PtCu2Al (P4/mmm)

The starting structure is a calculated one from the Alexandria database (agm002367127).

The geometry is from r2SCAN (our DFT code, 500 eV cutoff) under symmetry constraints. Values from PBEsol (our DFT code) follow a separate relaxation.

Computing times, on virtual CPUs of a shared AMD EPYC server
Method | k-points | One run
r2SCAN (our DFT code) | 10×10×10 | 25 s on 1 CPU
PBEsol (our DFT code) | 10×10×10 | 20 s on 1 CPU
MS-B86bl (VASP) | 10×10×10 | not given
MS2 (GPAW) | 10×10×10 | not given
HSE06 (our DFT code) | 8×8×8 | 41 s on 2 CPUs
RPA@r2SCAN (VASP) | n/a | not given
One run is the wall time to compute the 4-atom cell from scratch, at fixed geometry with those k-points, plus any analysis of its bands, orbitals and charges, which differs between methods. The RPA's time for a cell covers about twenty starts of its program, on the primitive cell and several k-meshes, which count as one run.

The plasma energy is the unscreened one, from the bands' slopes on the Fermi surface, which was sampled on a fine grid of its own, and not on the k-mesh. It is not the plasmon's energy, which is shifted by transitions between bands. Among metals that have been measured, Drude fits to optical data mostly come within 10% of such values for simple and noble metals. They are up to about 40% lower for transition metals and their compounds, and lower still for strongly correlated ones. The mean over directions is a root mean square. Spin-orbit coupling can matter with Pt: in tests on metals with 5d elements, it lowered the plasma energy by 5% typically and 17% at most. The resistivity is only the part that phonons cause in a perfect, ordered crystal, by the Boltzmann equation with harmonic phonons and no thermal expansion. In tests, half of 74 compounds measured 1.1 to 2 times r2SCAN's value, or 1.2 to 2.1 times PBEsol's, in part from their defects. A quarter measured more, carbides often several times as much, and a few about a third less than was computed. Spin-orbit coupling is left out, and can matter with Pt: in tests with Ta, W, Re, Ir and Pt, leaving it out put the resistivity 4 to 36% low. The mean over directions is the inverse of the mean conductivity, and is near a polycrystal's value.

Method | Formation energy (eV/atom) | Volume per atom (Å³) | Resistivity from phonons at 300 K (mean over directions), in μΩ cm | Drude plasma energy (mean over directions), in eV
r2SCAN | −0.504 | 12.98 | 9.6 | 6.86
PBEsol | −0.484 | 12.85 | 9.7 | 6.70

It has no band gap in r2SCAN. It has none in HSE06 either. Local-orbital vdW-DF in the program SIESTA disagrees on the volume per atom, giving 14.11 Å³. BLYP in the program Quantum ESPRESSO disagrees on the volume per atom, giving 14.03 Å³.

At 0 K, r2SCAN finds no imaginary vibration in a supercell of 256 atoms. The RPA's numerical error is about 5 meV per atom in a crystal with a clear gap and 15 in one without, or at times three times that, so it doesn't resolve smaller differences. In RPA@r2SCAN (VASP), at the r2SCAN geometry, this crystal's formation energy from the elements is −0.483 eV/atom.

The crystal is tetragonal (P4/mmm). Its primitive cell in extended XYZ format, in Å:
4
Lattice="3.6737 0 0 0 3.6737 0 0 0 3.8468" pbc="T T T"
Al 1.837 1.837 0
Cu 0 1.837 1.923
Cu 1.837 0 1.923
Pt 0 0 0